Relaxed structures: CaMoO4

The amount of Lu in CaMoO4 was varied, by putting it in place of one Ca atom in cells of 48 and 24 atoms. In each cell the atoms and the lattice relaxed.

CaMoO4 (I41/a), relaxed in LC-ωPBE:
{"group": "I4_1/a", "origin": 2, "cell": {"a": 5.229, "c": 11.433}, "sites": [["Ca", "4a", 0, 0.25, 0.125], ["Mo", "4b", 0, 0.25, 0.625], ["O", "16f", 0.1457, 0.0093, 0.7084]]}

Lu substituting for Ca in CaMoO4 (I41/a), 12.5% Lu, spin-polarized, relaxed in r2SCAN:
{"group": "I-4", "cell": {"a": 7.359, "c": 22.632}, "sites": [["Ca", "2a", 0, 0, 0], ["Ca", "2b", 0, 0, 0.5], ["Ca", "2c", 0, 0.5, 0.25], ["Ca", "8g", 0.2489, 0.7497, 0.3736], ["Lu", "2d", 0, 0.5, 0.75], ["Mo", "4e", 0, 0, 0.2499], ["Mo", "4f", 0, 0.5, 0.5002], ["Mo", "8g", 0.2467, 0.2517, 0.8729], ["O", "8g", 0.0384, 0.7999, 0.2931], ["O", "8g", 0.0438, 0.7872, 0.7889], ["O", "8g", 0.0471, 0.302, 0.5425], ["O", "8g", 0.0472, 0.3034, 0.0426], ["O", "8g", 0.0473, 0.6958, 0.669], ["O", "8g", 0.0508, 0.7148, 0.1691], ["O", "8g", 0.0523, 0.2054, 0.9165], ["O", "8g", 0.0569, 0.2041, 0.4157]]}

Lu substituting for Ca in CaMoO4 (I41/a), 12.5% Lu, spin-polarized, relaxed in PBEsol:
{"group": "I-4", "cell": {"a": 7.33, "c": 22.468}, "sites": [["Ca", "2a", 0, 0, 0], ["Ca", "2b", 0, 0, 0.5], ["Ca", "2c", 0, 0.5, 0.25], ["Ca", "8g", 0.2492, 0.7497, 0.3742], ["Lu", "2d", 0, 0.5, 0.75], ["Mo", "4e", 0, 0, 0.2497], ["Mo", "4f", 0, 0.5, 0.5002], ["Mo", "8g", 0.2466, 0.2517, 0.8729], ["O", "8g", 0.0379, 0.8005, 0.2935], ["O", "8g", 0.0436, 0.7874, 0.7894], ["O", "8g", 0.0461, 0.3006, 0.5428], ["O", "8g", 0.0462, 0.6958, 0.6695], ["O", "8g", 0.0462, 0.3022, 0.0429], ["O", "8g", 0.0496, 0.7155, 0.1698], ["O", "8g", 0.0506, 0.2058, 0.9168], ["O", "8g", 0.0551, 0.2044, 0.4158]]}

Lu substituting for Ca in CaMoO4 (I41/a), 12.5% Lu, spin-polarized, relaxed in r2SCAN+rVV10:
{"group": "I-4", "cell": {"a": 7.328, "c": 22.465}, "sites": [["Ca", "2a", 0, 0, 0], ["Ca", "2b", 0, 0, 0.5], ["Ca", "2c", 0, 0.5, 0.25], ["Ca", "8g", 0.2489, 0.7495, 0.3738], ["Lu", "2d", 0, 0.5, 0.75], ["Mo", "4e", 0, 0, 0.2498], ["Mo", "4f", 0, 0.5, 0.5002], ["Mo", "8g", 0.2469, 0.2517, 0.8729], ["O", "8g", 0.0374, 0.7991, 0.2935], ["O", "8g", 0.0433, 0.7866, 0.7893], ["O", "8g", 0.046, 0.3009, 0.5428], ["O", "8g", 0.0461, 0.3022, 0.0429], ["O", "8g", 0.0463, 0.6969, 0.6692], ["O", "8g", 0.0499, 0.7158, 0.1694], ["O", "8g", 0.0513, 0.2064, 0.9169], ["O", "8g", 0.0555, 0.2052, 0.4161]]}

Lu substituting for Ca in CaMoO4 (I41/a), 12.5% Lu, spin-polarized, relaxed in HSE06:
{"group": "I-4", "cell": {"a": 7.374, "c": 22.797}, "sites": [["Ca", "2a", 0, 0, 0], ["Ca", "2b", 0, 0, 0.5], ["Ca", "2c", 0, 0.5, 0.25], ["Ca", "8g", 0.2489, 0.7498, 0.3733], ["Lu", "2d", 0, 0.5, 0.75], ["Mo", "4e", 0, 0, 0.2503], ["Mo", "4f", 0, 0.5, 0.5002], ["Mo", "8g", 0.2465, 0.2517, 0.8727], ["O", "8g", 0.0404, 0.8011, 0.2925], ["O", "8g", 0.0444, 0.7895, 0.7882], ["O", "8g", 0.0491, 0.3046, 0.5418], ["O", "8g", 0.0492, 0.3059, 0.0419], ["O", "8g", 0.0496, 0.6947, 0.6685], ["O", "8g", 0.0531, 0.712, 0.1682], ["O", "8g", 0.0551, 0.2039, 0.9159], ["O", "8g", 0.06, 0.2022, 0.415]]}

Lu substituting for Ca in CaMoO4 (I41/a), 12.5% Lu, spin-polarized, relaxed in LC-ωPBE:
{"group": "I-4", "cell": {"a": 7.353, "c": 22.743}, "sites": [["Ca", "2a", 0, 0, 0], ["Ca", "2b", 0, 0, 0.5], ["Ca", "2c", 0, 0.5, 0.25], ["Ca", "8g", 0.249, 0.7498, 0.3731], ["Lu", "2d", 0, 0.5, 0.75], ["Mo", "4e", 0, 0, 0.2505], ["Mo", "4f", 0, 0.5, 0.5001], ["Mo", "8g", 0.2466, 0.2517, 0.8725], ["O", "8g", 0.0396, 0.8011, 0.2925], ["O", "8g", 0.0438, 0.7896, 0.7883], ["O", "8g", 0.0492, 0.3053, 0.5417], ["O", "8g", 0.0494, 0.3065, 0.0418], ["O", "8g", 0.0497, 0.6953, 0.6684], ["O", "8g", 0.0536, 0.7123, 0.1682], ["O", "8g", 0.0562, 0.2043, 0.9157], ["O", "8g", 0.061, 0.2026, 0.4149]]}

Lu substituting for Ca in CaMoO4 (I41/a), 25% Lu, spin-polarized, relaxed in r2SCAN:
24
Lattice="2.5932 -2.5909 5.6172 -2.5932 2.5909 5.6172 -5.1883 -5.1836 0" pbc="T T T"
O -3.928 -3.369 0.969
O -1.397 -1.751 0.956
Mo -2.595 -5.183 2.812
Lu -5.188 -2.592 2.814
Mo -2.594 0 2.808
O -3.471 -3.842 3.684
O -1.766 -1.244 3.783
O -0.861 -3.969 4.642
O 0.86 -1.213 4.642
O -5.946 -3.869 4.664
O -4.43 -1.315 4.664
Mo -5.157 -5.164 5.618
Mo -0.033 -5.202 5.618
Ca -2.594 -2.586 5.618
Ca -2.594 2.585 5.618
O -3.854 -4.406 6.586
O -1.197 -0.84 6.573
O -6.431 -3.432 7.451
O -3.944 -1.753 7.451
O -1.34 -3.458 7.553
O 1.339 -1.725 7.553
Ca -2.594 0 8.419
O -4.311 -3.934 9.301
O -0.828 -1.348 9.4

Lu substituting for Ca in CaMoO4 (I41/a), 25% Lu, spin-polarized, relaxed in PBEsol:
24
Lattice="2.5837 -2.5837 5.5742 -2.5837 2.5837 5.5742 -5.1621 -5.1621 0" pbc="T T T"
Ca -0.003 -0.002 0.001
O -3.915 -3.359 0.969
O -1.385 -1.734 0.959
Mo -2.58 -5.163 2.797
Lu -5.163 -2.58 2.79
Mo -2.582 0.001 2.787
O -3.457 -3.83 3.667
O -1.75 -1.235 3.766
O -0.867 -3.951 4.592
O -5.926 -3.842 4.62
O -4.401 -1.317 4.62
O 0.87 -1.213 4.592
Mo -0.026 -5.184 5.57
Mo -5.133 -5.143 5.57
Ca -2.578 -2.579 5.576
O -3.828 -4.384 6.543
O -1.196 -0.847 6.534
O -6.394 -3.417 7.383
O -3.933 -1.742 7.383
O -1.332 -3.448 7.487
O 1.335 -1.717 7.487
Ca -2.582 0.001 8.356
O -4.286 -3.913 9.241
O -0.831 -1.346 9.34

Lu substituting for Ca in CaMoO4 (I41/a), 25% Lu, spin-polarized, relaxed in r2SCAN+rVV10:
24
Lattice="2.5831 -2.5796 5.5765 -2.5831 2.5796 5.5765 -5.1707 -5.1638 0" pbc="T T T"
O -3.915 -3.366 0.967
O -1.394 -1.731 0.96
Mo -2.586 -5.163 2.793
Lu -5.17 -2.583 2.793
O -3.466 -3.825 3.666
O -1.752 -1.237 3.763
O -0.867 -3.955 4.601
O -5.936 -3.855 4.624
O -4.403 -1.311 4.624
O 0.865 -1.207 4.601
Mo -0.032 -5.181 5.579
Mo -5.141 -5.144 5.579
Ca -2.585 -2.577 5.577
Ca -2.584 2.575 5.577
O -3.841 -4.379 6.543
O -1.191 -0.851 6.537
O -6.408 -3.43 7.389
O -3.932 -1.736 7.389
O -1.336 -3.451 7.488
O 1.334 -1.711 7.488
Mo -0.001 -2.581 8.359
Ca -2.584 -0.001 8.358
O -4.29 -3.921 9.243
O -0.833 -1.345 9.339

Lu substituting for Ca in CaMoO4 (I41/a), 25% Lu, spin-polarized, relaxed in LC-ωPBE:
24
Lattice="2.5908 -2.5739 5.6402 -2.5908 2.5739 5.6402 -5.2227 -5.189 0" pbc="T T T"
Mo -2.647 -2.616 0.024
O -1.429 -1.76 0.946
O -3.946 -3.342 0.968
Lu -5.212 -2.605 2.854
O -3.487 -3.808 3.679
O -1.833 -1.215 3.786
O -0.822 -3.963 4.7
O -5.956 -3.916 4.686
O -4.469 -1.293 4.686
O 0.801 -1.206 4.7
Ca -7.767 -2.611 5.642
Ca -2.658 -2.599 5.642
Mo -5.187 -5.168 5.664
O -3.888 -4.442 6.609
O -1.182 -0.835 6.586
O -6.495 -3.462 7.492
O -3.93 -1.747 7.492
O -1.318 -3.416 7.577
O 1.297 -1.753 7.577
Mo -5.212 -2.605 8.439
Mo -0.01 -2.584 8.444
Ca -2.601 -0.01 8.426
O -4.347 -3.976 9.319
O -0.778 -1.379 9.426
